Relaxed structures: Ti4Pd2Si3Ge

In Ti4Pd2Si3Ge, every Pd atom was replaced by Ni, Ir or Pt. Each began in the structure of Ti4Pd2Si3Ge, and the atoms and the lattice relaxed within its symmetry.

Ti4Pd2Si3Ge (Amm2), relaxed in N12 (VASP):
{"group": "Amm2", "cell": {"a": 3.735, "b": 8.87, "c": 8.859}, "sites": [["Ge", "2b", 0.5, 0, 0.8683], ["Pd", "4e", 0.5, 0.2462, 0.2486], ["Si", "2b", 0.5, 0, 0.1336], ["Si", "4e", 0.5, 0.1302, 0.4999], ["Ti", "2a", 0, 0, 0.3299], ["Ti", "2a", 0, 0, 0.668], ["Ti", "4d", 0, 0.1724, 0.0016]]}

Ti4Pd2Si3Ge (Amm2), relaxed in HSE06 (our DFT code):
{"group": "Amm2", "cell": {"a": 3.765, "b": 8.883, "c": 8.861}, "sites": [["Ge", "2b", 0.5, 0, 0.8676], ["Pd", "4e", 0.5, 0.2452, 0.2482], ["Si", "2b", 0.5, 0, 0.1347], ["Si", "4e", 0.5, 0.1309, 0.4997], ["Ti", "2a", 0, 0, 0.3311], ["Ti", "2a", 0, 0, 0.6659], ["Ti", "4d", 0, 0.1719, 0.0024]]}

Ti4Pd2Si3Ge (Amm2), relaxed in HSEsol (our DFT code):
{"group": "Amm2", "cell": {"a": 3.738, "b": 8.819, "c": 8.794}, "sites": [["Ge", "2b", 0.5, 0, 0.8674], ["Pd", "4e", 0.5, 0.2455, 0.2482], ["Si", "2b", 0.5, 0, 0.1349], ["Si", "4e", 0.5, 0.1312, 0.4997], ["Ti", "2a", 0, 0, 0.3313], ["Ti", "2a", 0, 0, 0.666], ["Ti", "4d", 0, 0.1716, 0.0022]]}

Ti4Ni2Si3Ge (Amm2), relaxed in PBEsol (VASP):
{"group": "Amm2", "cell": {"a": 3.845, "b": 8.484, "c": 8.467}, "sites": [["Ge", "2b", 0.5, 0, 0.8607], ["Ni", "4e", 0.5, 0.2456, 0.2479], ["Si", "2b", 0.5, 0, 0.1416], ["Si", "4e", 0.5, 0.1382, 0.4991], ["Ti", "2a", 0, 0, 0.3328], ["Ti", "2a", 0, 0, 0.664], ["Ti", "4d", 0, 0.1691, 0.0034]]}

Ti4Ni2Si3Ge (Amm2), relaxed in N12 (VASP):
{"group": "Amm2", "cell": {"a": 3.822, "b": 8.494, "c": 8.491}, "sites": [["Ge", "2b", 0.5, 0, 0.8621], ["Ni", "4e", 0.5, 0.2464, 0.2484], ["Si", "2b", 0.5, 0, 0.1402], ["Si", "4e", 0.5, 0.1368, 0.4996], ["Ti", "2a", 0, 0, 0.3307], ["Ti", "2a", 0, 0, 0.6669], ["Ti", "4d", 0, 0.1708, 0.0021]]}

Ti4Ni2Si3Ge (Amm2), relaxed in HSE06 (our DFT code):
{"group": "Amm2", "cell": {"a": 3.853, "b": 8.486, "c": 8.481}, "sites": [["Ge", "2b", 0.5, 0, 0.8613], ["Ni", "4e", 0.5, 0.2452, 0.2479], ["Si", "2b", 0.5, 0, 0.1413], ["Si", "4e", 0.5, 0.1378, 0.4992], ["Ti", "2a", 0, 0, 0.3322], ["Ti", "2a", 0, 0, 0.6643], ["Ti", "4d", 0, 0.1697, 0.0034]]}

Ti4Ni2Si3Ge (Amm2), relaxed in HSEsol (our DFT code):
{"group": "Amm2", "cell": {"a": 3.83, "b": 8.418, "c": 8.41}, "sites": [["Ge", "2b", 0.5, 0, 0.861], ["Ni", "4e", 0.5, 0.2454, 0.2479], ["Si", "2b", 0.5, 0, 0.1417], ["Si", "4e", 0.5, 0.1383, 0.4992], ["Ti", "2a", 0, 0, 0.3326], ["Ti", "2a", 0, 0, 0.6643], ["Ti", "4d", 0, 0.1693, 0.0031]]}

Ti4Ir2Si3Ge (Amm2), relaxed in PBEsol (VASP):
{"group": "Amm2", "cell": {"a": 3.875, "b": 8.718, "c": 8.651}, "sites": [["Ge", "2b", 0.5, 0, 0.8629], ["Ir", "4e", 0.5, 0.2454, 0.2479], ["Si", "2b", 0.5, 0, 0.1395], ["Si", "4e", 0.5, 0.1366, 0.4997], ["Ti", "2a", 0, 0, 0.3364], ["Ti", "2a", 0, 0, 0.6604], ["Ti", "4d", 0, 0.1664, 0.0028]]}

Ti4Ir2Si3Ge (Amm2), relaxed in N12 (VASP):
{"group": "Amm2", "cell": {"a": 3.857, "b": 8.693, "c": 8.63}, "sites": [["Ge", "2b", 0.5, 0, 0.8637], ["Ir", "4e", 0.5, 0.2453, 0.248], ["Si", "2b", 0.5, 0, 0.1387], ["Si", "4e", 0.5, 0.1359, 0.5], ["Ti", "2a", 0, 0, 0.3346], ["Ti", "2a", 0, 0, 0.6633], ["Ti", "4d", 0, 0.1676, 0.0018]]}

Ti4Ir2Si3Ge (Amm2), relaxed in HSE06 (our DFT code):
{"group": "Amm2", "cell": {"a": 3.914, "b": 8.695, "c": 8.616}, "sites": [["Ge", "2b", 0.5, 0, 0.8621], ["Ir", "4e", 0.5, 0.245, 0.2478], ["Si", "2b", 0.5, 0, 0.1404], ["Si", "4e", 0.5, 0.137, 0.4999], ["Ti", "2a", 0, 0, 0.3381], ["Ti", "2a", 0, 0, 0.6584], ["Ti", "4d", 0, 0.1656, 0.0028]]}

Ti4Ir2Si3Ge (Amm2), relaxed in HSEsol (our DFT code):
{"group": "Amm2", "cell": {"a": 3.879, "b": 8.647, "c": 8.572}, "sites": [["Ge", "2b", 0.5, 0, 0.8622], ["Ir", "4e", 0.5, 0.2452, 0.2479], ["Si", "2b", 0.5, 0, 0.1404], ["Si", "4e", 0.5, 0.1371, 0.4999], ["Ti", "2a", 0, 0, 0.338], ["Ti", "2a", 0, 0, 0.6588], ["Ti", "4d", 0, 0.1654, 0.0025]]}

Ti4Pt2Si3Ge (Amm2), relaxed in PBEsol (VASP):
{"group": "Amm2", "cell": {"a": 3.792, "b": 8.839, "c": 8.785}, "sites": [["Ge", "2b", 0.5, 0, 0.8669], ["Pt", "4e", 0.5, 0.2444, 0.248], ["Si", "2b", 0.5, 0, 0.1351], ["Si", "4e", 0.5, 0.1316, 0.5002], ["Ti", "2a", 0, 0, 0.3333], ["Ti", "2a", 0, 0, 0.6647], ["Ti", "4d", 0, 0.1703, 0.0019]]}

Ti4Pt2Si3Ge (Amm2), relaxed in N12 (VASP):
{"group": "Amm2", "cell": {"a": 3.771, "b": 8.829, "c": 8.789}, "sites": [["Ge", "2b", 0.5, 0, 0.868], ["Pt", "4e", 0.5, 0.2447, 0.2481], ["Si", "2b", 0.5, 0, 0.1341], ["Si", "4e", 0.5, 0.1306, 0.5003], ["Ti", "2a", 0, 0, 0.331], ["Ti", "2a", 0, 0, 0.6677], ["Ti", "4d", 0, 0.1717, 0.0012]]}

Ti4Pt2Si3Ge (Amm2), relaxed in HSE06 (our DFT code):
{"group": "Amm2", "cell": {"a": 3.798, "b": 8.852, "c": 8.798}, "sites": [["Ge", "2b", 0.5, 0, 0.8673], ["Pt", "4e", 0.5, 0.2441, 0.2479], ["Si", "2b", 0.5, 0, 0.135], ["Si", "4e", 0.5, 0.1308, 0.5001], ["Ti", "2a", 0, 0, 0.3326], ["Ti", "2a", 0, 0, 0.665], ["Ti", "4d", 0, 0.1711, 0.002]]}

Ti4Pt2Si3Ge (Amm2), relaxed in HSEsol (our DFT code):
{"group": "Amm2", "cell": {"a": 3.765, "b": 8.799, "c": 8.743}, "sites": [["Ge", "2b", 0.5, 0, 0.8673], ["Pt", "4e", 0.5, 0.2444, 0.2479], ["Si", "2b", 0.5, 0, 0.1351], ["Si", "4e", 0.5, 0.1309, 0.5001], ["Ti", "2a", 0, 0, 0.3327], ["Ti", "2a", 0, 0, 0.6652], ["Ti", "4d", 0, 0.1709, 0.0018]]}

Ti4Ni2Si3Ge (Amm2), held on the lattice of Ti4Pd2Si3Ge, relaxed in r2SCAN (our DFT code):
{"group": "Amm2", "cell": {"a": 3.78, "b": 8.909, "c": 8.885}, "sites": [["Ge", "2b", 0.5, 0, 0.8637], ["Ni", "4e", 0.5, 0.2433, 0.2474], ["Si", "2b", 0.5, 0, 0.1382], ["Si", "4e", 0.5, 0.1345, 0.499], ["Ti", "2a", 0, 0, 0.3303], ["Ti", "2a", 0, 0, 0.666], ["Ti", "4d", 0, 0.1721, 0.0045]]}

Ti4Ni2Si3Ge (Amm2), held on the lattice of Ti4Pd2Si3Ge, relaxed in PBEsol (VASP):
{"group": "Amm2", "cell": {"a": 3.754, "b": 8.869, "c": 8.842}, "sites": [["Ge", "2b", 0.5, 0, 0.8631], ["Ni", "4e", 0.5, 0.2442, 0.2476], ["Si", "2b", 0.5, 0, 0.1387], ["Si", "4e", 0.5, 0.1352, 0.4991], ["Ti", "2a", 0, 0, 0.3309], ["Ti", "2a", 0, 0, 0.6656], ["Ti", "4d", 0, 0.1713, 0.0042]]}

Ti4Ni2Si3Ge (Amm2), held on the lattice of Ti4Pd2Si3Ge, relaxed in N12 (VASP):
{"group": "Amm2", "cell": {"a": 3.735, "b": 8.87, "c": 8.859}, "sites": [["Ge", "2b", 0.5, 0, 0.8645], ["Ni", "4e", 0.5, 0.2457, 0.2484], ["Si", "2b", 0.5, 0, 0.137], ["Si", "4e", 0.5, 0.1337, 0.4996], ["Ti", "2a", 0, 0, 0.329], ["Ti", "2a", 0, 0, 0.6679], ["Ti", "4d", 0, 0.1728, 0.0028]]}

Ti4Ni2Si3Ge (Amm2), held on the lattice of Ti4Pd2Si3Ge, relaxed in HSE06 (our DFT code):
{"group": "Amm2", "cell": {"a": 3.765, "b": 8.884, "c": 8.861}, "sites": [["Ge", "2b", 0.5, 0, 0.8639], ["Ni", "4e", 0.5, 0.2436, 0.2476], ["Si", "2b", 0.5, 0, 0.1383], ["Si", "4e", 0.5, 0.1345, 0.4991], ["Ti", "2a", 0, 0, 0.3298], ["Ti", "2a", 0, 0, 0.6664], ["Ti", "4d", 0, 0.1725, 0.004]]}

Ti4Ni2Si3Ge (Amm2), held on the lattice of Ti4Pd2Si3Ge, relaxed in HSEsol (our DFT code):
{"group": "Amm2", "cell": {"a": 3.738, "b": 8.819, "c": 8.794}, "sites": [["Ge", "2b", 0.5, 0, 0.8636], ["Ni", "4e", 0.5, 0.244, 0.2477], ["Si", "2b", 0.5, 0, 0.1386], ["Si", "4e", 0.5, 0.135, 0.4991], ["Ti", "2a", 0, 0, 0.3301], ["Ti", "2a", 0, 0, 0.6665], ["Ti", "4d", 0, 0.1721, 0.0038]]}
